Relaxed structures: Ca4GeS5

The outermost plane of Ca on both faces of a (100) film of Ca4GeS5 was replaced by Zn, Cd or Pb. The film has 20 atoms in its cell. They relaxed, at the in-plane lattice that an earlier step gave it.

A (100) film of Ca4GeS5, about 9 Å thick (on the ordered crystal's own axes), relaxed in PBEsol (GPAW):
20
Lattice="8.8602 0 0 0 5.6131 0 0 0 21.034" pbc="T T F"
S 8.081 2.784 6.525
Ca 8.074 5.59 6.707
Ca 1.738 2.805 7.499
S 1.813 5.605 7.491
S 4.338 3.073 8.282
Ge 4.215 5.44 8.422
Ca 6.999 2.799 9.095
S 7.087 5.6 9.213
Ca 0.853 0.022 10.125
S 0.841 2.819 10.209
S 3.589 0.013 10.825
Ca 3.577 2.828 10.909
S 6.204 2.793 11.821
Ca 6.291 5.606 11.939
Ge 0.215 2.634 12.612
S 0.092 0.266 12.752
S 2.617 2.798 13.543
Ca 2.692 5.612 13.535
Ca 5.216 2.784 14.327
S 5.21 5.591 14.509

A (100) film of Ca4GeS5, about 9 Å thick (on the ordered crystal's own axes), with Zn for the outermost Ca, relaxed in PBEsol (GPAW):
20
Lattice="8.8602 0 0 0 5.6131 0 0 0 20.9837" pbc="T T F"
S 8.048 3.058 6.504
Ca 1.727 2.822 7.324
Zn 8.38 5.057 7.36
S 1.757 0.058 7.472
S 4.301 3.116 8.256
Ge 4.248 5.467 8.437
Ca 6.955 2.774 8.976
S 7.072 0.004 9.183
Ca 0.897 0.086 10.131
S 0.801 2.869 10.147
S 3.629 0.062 10.837
Ca 3.533 2.893 10.852
S 6.218 2.811 11.8
Ca 6.335 5.581 12.008
Ge 0.182 2.66 12.546
S 0.129 0.31 12.728
S 2.673 2.865 13.511
Zn 4.91 2.25 13.624
Ca 2.703 0.015 13.659
S 5.242 0.251 14.48

A (100) film of Ca4GeS5, about 9 Å thick (on the ordered crystal's own axes), with Cd for the outermost Ca, relaxed in PBEsol (GPAW):
20
Lattice="8.8602 0 0 0 5.6131 0 0 0 20.9837" pbc="T T F"
S 8.083 2.857 6.469
Cd 8.261 5.296 7.002
S 1.871 0.058 7.43
Ca 1.77 2.836 7.357
S 4.335 3.101 8.311
Ge 4.302 5.459 8.479
Ca 6.996 2.791 8.977
S 7.023 0.003 9.206
Ca 0.882 0.06 10.069
S 0.826 2.851 10.118
S 3.604 0.045 10.866
Ca 3.548 2.867 10.915
S 6.268 2.81 11.778
Ca 6.294 5.597 12.006
Ge 0.128 2.652 12.505
S 0.095 0.294 12.673
Ca 2.66 0.03 13.626
S 2.559 2.864 13.554
Cd 5.03 2.49 13.982
S 5.208 0.05 14.515

A (100) film of Ca4GeS5, about 9 Å thick (on the ordered crystal's own axes), with Pb for the outermost Ca, relaxed in PBEsol (GPAW):
20
Lattice="8.8602 0 0 0 5.6131 0 0 0 20.9837" pbc="T T F"
S 8.128 2.779 6.587
Pb 8.028 5.588 6.557
S 1.802 0.001 7.421
Ca 1.775 2.809 7.447
S 4.362 3.065 8.319
Ge 4.248 5.423 8.431
Ca 7.024 2.804 9.052
S 7.041 5.605 9.148
Ca 0.843 0.027 10.04
S 0.846 2.824 10.172
S 3.584 0.018 10.812
Ca 3.587 2.833 10.944
S 6.249 2.798 11.836
Ca 6.267 5.611 11.932
Ge 0.182 2.616 12.553
S 0.068 0.258 12.664
Ca 2.655 0.003 13.537
S 2.628 2.808 13.563
Pb 5.262 2.782 14.427
S 5.162 5.586 14.396
